Relaxed structures: BiSb3Te6

In a sheet of BiSb3Te6, a fraction x of the Te atoms was replaced by Se. Every composition used one cell of 10 atoms with 6 of these sites, and the atoms and the in-plane lattice relaxed.

A sheet of BiSb3Te5Se, relaxed in PBEsol (VASP):
10
Lattice="0 4.2213 0 -7.3238 0 0 0 0 20.3302" pbc="T T F"
Te -4.873 0 6.403
Se -1.226 2.111 6.683
Sb -6.161 2.111 8.043
Sb -2.403 0 8.159
Te -7.291 0 10.088
Te -3.692 2.111 10.074
Sb -4.859 0 12.137
Bi -1.232 2.111 12.102
Te -2.508 0 13.891
Te -6.037 2.111 13.853

A sheet of BiSb3Te2Se4, relaxed in PBEsol (VASP):
10
Lattice="0 4.101 0 -7.0953 0 0 0 0 20.0533" pbc="T T F"
Te -1.204 2.051 6.238
Se -4.751 0 6.626
Sb -2.365 0 8.043
Sb -5.96 2.051 8.099
Se -7.093 0 9.974
Te -3.576 2.051 10.023
Bi -1.107 2.051 11.932
Sb -4.735 0 12.061
Se -2.405 0 13.473
Se -5.828 2.051 13.585
